Relaxed structures: Ba2SrRu3O9

Hydrostatic pressure was applied to Ba2SrRu3O9. The atoms and the lattice relaxed at each pressure.

Ba2SrRu3O9 (R-3m), at 1.5 GPa, relaxed in r2SCAN (VASP):
{"group": "R-3m", "cell": {"a": 5.671, "c": 21.454}, "sites": [["Ba", "6c", 0, 0, 0.2178], ["O", "9e", 0, 0.5, 0], ["O", "18h", 0.0157, 0.5079, 0.2261], ["Ru", "3b", 0, 0, 0.5], ["Ru", "6c", 0, 0, 0.3828], ["Sr", "3a", 0, 0, 0]]}

Ba2SrRu3O9 (R-3m), at 1.5 GPa, relaxed in PBEsol (VASP):
{"group": "R-3m", "cell": {"a": 5.612, "c": 21.422}, "sites": [["Ba", "6c", 0, 0, 0.2183], ["O", "9e", 0, 0.5, 0], ["O", "18h", 0.0144, 0.5072, 0.2259], ["Ru", "3b", 0, 0, 0.5], ["Ru", "6c", 0, 0, 0.3829], ["Sr", "3a", 0, 0, 0]]}

Ba2SrRu3O9 (R-3m), at 3 GPa, relaxed in r2SCAN (VASP):
{"group": "R-3m", "cell": {"a": 5.648, "c": 21.393}, "sites": [["Ba", "6c", 0, 0, 0.2176], ["O", "9e", 0, 0.5, 0], ["O", "18h", 0.0143, 0.5071, 0.2261], ["Ru", "3b", 0, 0, 0.5], ["Ru", "6c", 0, 0, 0.3828], ["Sr", "3a", 0, 0, 0]]}

Ba2SrRu3O9 (R-3m), at 3 GPa, relaxed in PBEsol (VASP):
{"group": "R-3m", "cell": {"a": 5.588, "c": 21.363}, "sites": [["Ba", "6c", 0, 0, 0.218], ["O", "9e", 0, 0.5, 0], ["O", "18h", 0.0129, 0.5065, 0.2259], ["Ru", "3b", 0, 0, 0.5], ["Ru", "6c", 0, 0, 0.383], ["Sr", "3a", 0, 0, 0]]}

Ba2SrRu3O9 (R-3m), at 6 GPa, relaxed in r2SCAN (VASP):
{"group": "R-3m", "cell": {"a": 5.604, "c": 21.285}, "sites": [["Ba", "6c", 0, 0, 0.2172], ["O", "9e", 0, 0.5, 0], ["O", "18h", 0.0116, 0.5058, 0.2261], ["Ru", "3b", 0, 0, 0.5], ["Ru", "6c", 0, 0, 0.3829], ["Sr", "3a", 0, 0, 0]]}

Ba2SrRu3O9 (R-3m), at 6 GPa, relaxed in PBEsol (VASP):
{"group": "R-3m", "cell": {"a": 5.545, "c": 21.256}, "sites": [["Ba", "6c", 0, 0, 0.2176], ["O", "9e", 0, 0.5, 0], ["O", "18h", 0.0102, 0.5051, 0.226], ["Ru", "3b", 0, 0, 0.5], ["Ru", "6c", 0, 0, 0.383], ["Sr", "3a", 0, 0, 0]]}
